Relaxed structures: MgCdZn4O6

Biaxial strain was applied to MgCdZn4O6 in the (0001) plane. Positive strain is tensile. The atoms and the rest of the lattice relaxed, so that the only stress is the imposed one.

MgCdZn4O6 (P3), relaxed in HSE06 (VASP):
{"group": "P3", "cell": {"a": 5.754, "c": 5.291}, "sites": [["Cd", "1c", "2/3", "1/3", 0.9934], ["Mg", "1a", 0, 0, 0.9996], ["O", "1a", 0, 0, 0.3735], ["O", "1b", "1/3", "2/3", 0.3766], ["O", "1c", "2/3", "1/3", 0.4169], ["O", "3d", 0.0281, 0.6975, 0.8745], ["Zn", "1b", "1/3", "2/3", 0.9982], ["Zn", "3d", 0.0081, 0.6751, 0.5001]]}

MgCdZn4O6 (P3), relaxed in r2SCAN (VASP):
{"group": "P3", "cell": {"a": 5.733, "c": 5.279}, "sites": [["Cd", "1c", "2/3", "1/3", 0.9933], ["Mg", "1a", 0, 0, 0], ["O", "1a", 0, 0, 0.3735], ["O", "1b", "1/3", "2/3", 0.3763], ["O", "1c", "2/3", "1/3", 0.4192], ["O", "3d", 0.0302, 0.6992, 0.8733], ["Zn", "1b", "1/3", "2/3", 0.9991], ["Zn", "3d", 0.0089, 0.6757, 0.5002]]}

MgCdZn4O6 (P3), -3% biaxial strain in the (0001) plane, relaxed in HSE06 (VASP):
{"group": "P3", "cell": {"a": 5.581, "c": 5.446}, "sites": [["Cd", "1c", "2/3", "1/3", 0.0069], ["Mg", "1a", 0, 0, 0.0041], ["O", "1a", 0, 0, 0.3652], ["O", "1b", "1/3", "2/3", 0.369], ["O", "1c", "2/3", "1/3", 0.4113], ["O", "3d", 0.0277, 0.6974, 0.867], ["Zn", "1b", "1/3", "2/3", 0.0047], ["Zn", "3d", 0.0087, 0.6763, 0.5066]]}

MgCdZn4O6 (P3), -3% biaxial strain in the (0001) plane, relaxed in PBEsol (VASP):
{"group": "P3", "cell": {"a": 5.552, "c": 5.449}, "sites": [["Cd", "1c", "2/3", "1/3", 0.0092], ["Mg", "1a", 0, 0, 0.0053], ["O", "1a", 0, 0, 0.3662], ["O", "1b", "1/3", "2/3", 0.3675], ["O", "1c", "2/3", "1/3", 0.4119], ["O", "3d", 0.0284, 0.6967, 0.8647], ["Zn", "1b", "1/3", "2/3", 0.006], ["Zn", "3d", 0.0092, 0.6763, 0.5072]]}

MgCdZn4O6 (P3), -3% biaxial strain in the (0001) plane, relaxed in r2SCAN (VASP):
{"group": "P3", "cell": {"a": 5.561, "c": 5.442}, "sites": [["Cd", "1c", "2/3", "1/3", 0.0076], ["Mg", "1a", 0, 0, 0.0042], ["O", "1a", 0, 0, 0.3644], ["O", "1b", "1/3", "2/3", 0.3685], ["O", "1c", "2/3", "1/3", 0.413], ["O", "3d", 0.0297, 0.6988, 0.8654], ["Zn", "1b", "1/3", "2/3", 0.0064], ["Zn", "3d", 0.0089, 0.6766, 0.5071]]}

MgCdZn4O6 (P3), -1.5% biaxial strain in the (0001) plane, relaxed in HSE06 (VASP):
{"group": "P3", "cell": {"a": 5.668, "c": 5.371}, "sites": [["Cd", "1c", "2/3", "1/3", 0.0001], ["Mg", "1a", 0, 0, 0.002], ["O", "1a", 0, 0, 0.3694], ["O", "1b", "1/3", "2/3", 0.3728], ["O", "1c", "2/3", "1/3", 0.4138], ["O", "3d", 0.028, 0.6976, 0.8706], ["Zn", "1b", "1/3", "2/3", 0.0017], ["Zn", "3d", 0.0083, 0.6756, 0.5034]]}

MgCdZn4O6 (P3), -1.5% biaxial strain in the (0001) plane, relaxed in PBEsol (VASP):
{"group": "P3", "cell": {"a": 5.638, "c": 5.369}, "sites": [["Cd", "1c", "2/3", "1/3", 0.0022], ["Mg", "1a", 0, 0, 0.0032], ["O", "1a", 0, 0, 0.3707], ["O", "1b", "1/3", "2/3", 0.3716], ["O", "1c", "2/3", "1/3", 0.4146], ["O", "3d", 0.0288, 0.697, 0.8685], ["Zn", "1b", "1/3", "2/3", 0.0027], ["Zn", "3d", 0.0086, 0.6754, 0.5038]]}

MgCdZn4O6 (P3), -1.5% biaxial strain in the (0001) plane, relaxed in r2SCAN (VASP):
{"group": "P3", "cell": {"a": 5.647, "c": 5.36}, "sites": [["Cd", "1c", "2/3", "1/3", 0.0003], ["Mg", "1a", 0, 0, 0.0024], ["O", "1a", 0, 0, 0.3691], ["O", "1b", "1/3", "2/3", 0.3725], ["O", "1c", "2/3", "1/3", 0.416], ["O", "3d", 0.0301, 0.6991, 0.8693], ["Zn", "1b", "1/3", "2/3", 0.003], ["Zn", "3d", 0.0087, 0.6759, 0.5035]]}

MgCdZn4O6 (P3), +1.5% biaxial strain in the (0001) plane, relaxed in HSE06 (VASP):
{"group": "P3", "cell": {"a": 5.84, "c": 5.204}, "sites": [["Cd", "1c", "2/3", "1/3", 0.9862], ["Mg", "1a", 0, 0, 0.9966], ["O", "1a", 0, 0, 0.3779], ["O", "1b", "1/3", "2/3", 0.3807], ["O", "1c", "2/3", "1/3", 0.4201], ["O", "3d", 0.0282, 0.6974, 0.8786], ["Zn", "1b", "1/3", "2/3", 0.9947], ["Zn", "3d", 0.0082, 0.6749, 0.4966]]}

MgCdZn4O6 (P3), +1.5% biaxial strain in the (0001) plane, relaxed in PBEsol (VASP):
{"group": "P3", "cell": {"a": 5.81, "c": 5.193}, "sites": [["Cd", "1c", "2/3", "1/3", 0.9876], ["Mg", "1a", 0, 0, 0.9974], ["O", "1a", 0, 0, 0.3799], ["O", "1b", "1/3", "2/3", 0.38], ["O", "1c", "2/3", "1/3", 0.4214], ["O", "3d", 0.0291, 0.6968, 0.8772], ["Zn", "1b", "1/3", "2/3", 0.9951], ["Zn", "3d", 0.0082, 0.6743, 0.4963]]}

MgCdZn4O6 (P3), +1.5% biaxial strain in the (0001) plane, relaxed in r2SCAN (VASP):
{"group": "P3", "cell": {"a": 5.819, "c": 5.189}, "sites": [["Cd", "1c", "2/3", "1/3", 0.986], ["Mg", "1a", 0, 0, 0.9966], ["O", "1a", 0, 0, 0.3778], ["O", "1b", "1/3", "2/3", 0.3806], ["O", "1c", "2/3", "1/3", 0.4228], ["O", "3d", 0.0303, 0.699, 0.8777], ["Zn", "1b", "1/3", "2/3", 0.9956], ["Zn", "3d", 0.0089, 0.6755, 0.4965]]}

MgCdZn4O6 (P3), +3% biaxial strain in the (0001) plane, relaxed in HSE06 (VASP):
{"group": "P3", "cell": {"a": 5.926, "c": 5.111}, "sites": [["Cd", "1c", "2/3", "1/3", 0.9787], ["Mg", "1a", 0, 0, 0.993], ["O", "1a", 0, 0, 0.3824], ["O", "1b", "1/3", "2/3", 0.385], ["O", "1c", "2/3", "1/3", 0.4237], ["O", "3d", 0.0282, 0.6971, 0.8832], ["Zn", "1b", "1/3", "2/3", 0.9908], ["Zn", "3d", 0.0085, 0.6749, 0.4929]]}

MgCdZn4O6 (P3), +3% biaxial strain in the (0001) plane, relaxed in PBEsol (VASP):
{"group": "P3", "cell": {"a": 5.895, "c": 5.093}, "sites": [["Cd", "1c", "2/3", "1/3", 0.9798], ["Mg", "1a", 0, 0, 0.9934], ["O", "1a", 0, 0, 0.3847], ["O", "1b", "1/3", "2/3", 0.3845], ["O", "1c", "2/3", "1/3", 0.4255], ["O", "3d", 0.0291, 0.6965, 0.8821], ["Zn", "1b", "1/3", "2/3", 0.9907], ["Zn", "3d", 0.0084, 0.6742, 0.4923]]}

MgCdZn4O6 (P3), +3% biaxial strain in the (0001) plane, relaxed in r2SCAN (VASP):
{"group": "P3", "cell": {"a": 5.905, "c": 5.085}, "sites": [["Cd", "1c", "2/3", "1/3", 0.9778], ["Mg", "1a", 0, 0, 0.9928], ["O", "1a", 0, 0, 0.3832], ["O", "1b", "1/3", "2/3", 0.3855], ["O", "1c", "2/3", "1/3", 0.427], ["O", "3d", 0.0302, 0.6987, 0.8829], ["Zn", "1b", "1/3", "2/3", 0.9909], ["Zn", "3d", 0.0087, 0.6748, 0.492]]}

MgCdZn4O6 (P3), +3% biaxial strain in the (0001) plane, other dimensions held, relaxed in HSE06 (VASP):
{"group": "P3", "cell": {"a": 5.926, "c": 5.291}, "sites": [["Cd", "1c", "2/3", "1/3", 0.9871], ["Mg", "1a", 0, 0, 0.9966], ["O", "1a", 0, 0, 0.3777], ["O", "1b", "1/3", "2/3", 0.3796], ["O", "1c", "2/3", "1/3", 0.4184], ["O", "3d", 0.0277, 0.6964, 0.8779], ["Zn", "1b", "1/3", "2/3", 0.9946], ["Zn", "3d", 0.0084, 0.6749, 0.498]]}

MgCdZn4O6 (P3), +3% biaxial strain in the (0001) plane, other dimensions held, relaxed in PBEsol (VASP):
{"group": "P3", "cell": {"a": 5.895, "c": 5.284}, "sites": [["Cd", "1c", "2/3", "1/3", 0.9882], ["Mg", "1a", 0, 0, 0.9974], ["O", "1a", 0, 0, 0.3796], ["O", "1b", "1/3", "2/3", 0.3788], ["O", "1c", "2/3", "1/3", 0.4194], ["O", "3d", 0.0287, 0.6959, 0.8765], ["Zn", "1b", "1/3", "2/3", 0.9951], ["Zn", "3d", 0.0084, 0.6743, 0.498]]}

MgCdZn4O6 (P3), +3% biaxial strain in the (0001) plane, other dimensions held, relaxed in r2SCAN (VASP):
{"group": "P3", "cell": {"a": 5.905, "c": 5.279}, "sites": [["Cd", "1c", "2/3", "1/3", 0.987], ["Mg", "1a", 0, 0, 0.9974], ["O", "1a", 0, 0, 0.3783], ["O", "1b", "1/3", "2/3", 0.379], ["O", "1c", "2/3", "1/3", 0.4213], ["O", "3d", 0.0296, 0.6981, 0.8771], ["Zn", "1b", "1/3", "2/3", 0.9939], ["Zn", "3d", 0.0088, 0.6749, 0.4979]]}
